Monoclinic CdBe2Se2S from first principles

This crystal was derived from MgBe2S3 (Cc) by replacing Mg by Cd, then replacing 66.7% of the S by Se in an ordered pattern.

Method
The geometry is from HSE06 (VASP, 450 eV cutoff) under symmetry constraints. Values from r2SCAN (VASP) and the machine-learned potential PET-OMAD-S follow a separate relaxation.

Computing times, on virtual CPUs of a shared Intel Xeon server
Method | k-points | One run
HSE06 (VASP) | 3×3×3 | 8.5 min on 8 CPUs
r2SCAN (VASP) | 5×5×5 | 3.5 min on 2 CPUs
MS2 (VASP) | 5×5×5 | 8.9 min on 1 CPU
MS0 (VASP) | 5×5×5 | 7.4 min on 1 CPU
DSH (VASP) | 3×3×3 | 3.6 min on 12 CPUs
PET-OMAD-S | n/a | under 1 s on 1 CPU
One run is the wall time to compute the 12-atom cell from scratch, at fixed geometry with those k-points, plus any analysis of its bands, orbitals and charges, which differs between methods. One run of DSH (VASP) leaves out the run for its permittivity. Semilocal runs correct the energies, forces and stresses of HSE06 (VASP) for a coarse k-mesh, and a single run's time leaves them out.

The formation energy's elemental references include the S8 molecule. The HSE06 k-mesh is coarse, which can put its gap about 0.05 eV off.

Structure
data_CdBe2Se2S
_symmetry_space_group_name_H-M 'Cc'
_symmetry_Int_Tables_number 9
_cell_length_a 6.596
_cell_length_b 11.434
_cell_length_c 6.438
_cell_angle_alpha 90
_cell_angle_beta 107.95
_cell_angle_gamma 90
loop_
_atom_site_label
_atom_site_fract_x
_atom_site_fract_y
_atom_site_fract_z
Be1 0.0034 0.4229 0.0157
Be2 0.0083 0.7346 0.0044
Cd1 0.4855 0.4119 0.4901
Se1 0.1546 0.1078 0.4114
Se2 0.1489 0.7243 0.3738
S1 0.083 0.4223 0.3681

Cd has 1 S at 2.53 and 3 Se at 2.61 to 2.62 Å.

Stability
At 0 K, PET-OMAD-S finds no imaginary vibration at the zone centre. Its HSE06 energy of mixing from CdBe2S3 and CdBe2Se3 in the Cc structure is +7 meV/atom.

Properties
Property | HSE06 | r2SCAN | PET-OMAD-S
Band gap (eV) | 3.53 | 3.01 | n/a
Formation energy (eV/atom) | −0.869 | −0.891 | −0.760
Volume per atom (Å³) | 19.25 | 19.40 | 18.92
Bulk modulus (GPa) | n/a | n/a | 69
Harmonic-mean electron mass (m_e) | n/a | 0.261 | n/a
Harmonic-mean hole mass (m_e) | 0.47 | 0.51 | n/a

In HSE06 the gap is direct; the valence edge is mainly Se p.